Relaxed structures: LuAuGe

Films of LuAuGe with (11-20) faces were cut to different thicknesses. Each has the bulk's composition, and bare surfaces. The in-plane lattice was held at the bulk's, and all atoms relaxed.

LuAuGe (P63mc), relaxed in LDA (GPAW):
{"group": "P6_3mc", "cell": {"a": 4.347, "c": 6.952}, "sites": [["Au", "2b", "1/3", "2/3", 0.6966], ["Ge", "2b", "1/3", "2/3", 0.2904], ["Lu", "2a", 0, 0, 0.4958]]}

The (11-20) surface of LuAuGe (P63mc), 4.3 Å film, relaxed in LDA (GPAW):
12
Lattice="6.952 0 0 0 7.5284 0 0 0 15.1735" pbc="T T F"
Ge 5.254 1.434 6.293
Ge 1.778 6.095 6.293
Au 1.778 1.336 6.42
Au 5.254 6.192 6.42
Lu 0.04 3.764 6.968
Lu 3.516 3.764 6.968
Lu 0.04 0 8.206
Lu 3.516 0 8.206
Au 5.254 2.428 8.754
Au 1.778 5.101 8.754
Ge 1.778 2.33 8.88
Ge 5.254 5.198 8.88

The (11-20) surface of LuAuGe (P63mc), 6.5 Å film, relaxed in LDA (GPAW):
18
Lattice="6.952 0 0 0 7.5284 0 0 0 17.3471" pbc="T T F"
Ge 4.798 1.341 6.23
Ge 1.322 6.188 6.23
Au 2.157 1.147 6.559
Au 5.633 6.381 6.559
Lu 0.039 3.33 6.664
Lu 3.515 4.198 6.664
Lu 0.148 0.308 8.674
Au 4.944 2.353 8.674
Ge 2.138 2.612 8.674
Ge 5.614 4.917 8.674
Au 1.468 5.175 8.674
Lu 3.624 7.22 8.674
Lu 0.039 3.33 10.683
Lu 3.515 4.198 10.683
Au 2.157 1.147 10.788
Au 5.633 6.381 10.788
Ge 4.798 1.341 11.117
Ge 1.322 6.188 11.117

The (11-20) surface of LuAuGe (P63mc), 8.7 Å film, relaxed in LDA (GPAW):
24
Lattice="6.952 0 0 0 7.5284 0 0 0 19.5206" pbc="T T F"
Ge 4.954 1.413 6.318
Ge 1.478 6.115 6.318
Au 2.196 1.103 6.535
Au 5.672 6.425 6.535
Lu 6.884 3.734 6.618
Lu 3.408 3.794 6.618
Lu 3.586 0.006 8.598
Ge 1.449 2.542 8.611
Ge 4.925 4.986 8.611
Lu 0.11 7.523 8.598
Au 5.503 2.448 8.754
Au 2.027 5.08 8.754
Au 2.027 1.316 10.766
Au 5.503 6.213 10.766
Ge 4.925 1.222 10.91
Lu 0.11 3.759 10.923
Lu 3.586 3.77 10.923
Ge 1.449 6.306 10.91
Lu 3.408 0.03 12.903
Lu 6.884 7.498 12.903
Au 5.672 2.661 12.985
Au 2.196 4.867 12.985
Ge 1.478 2.351 13.203
Ge 4.954 5.177 13.203
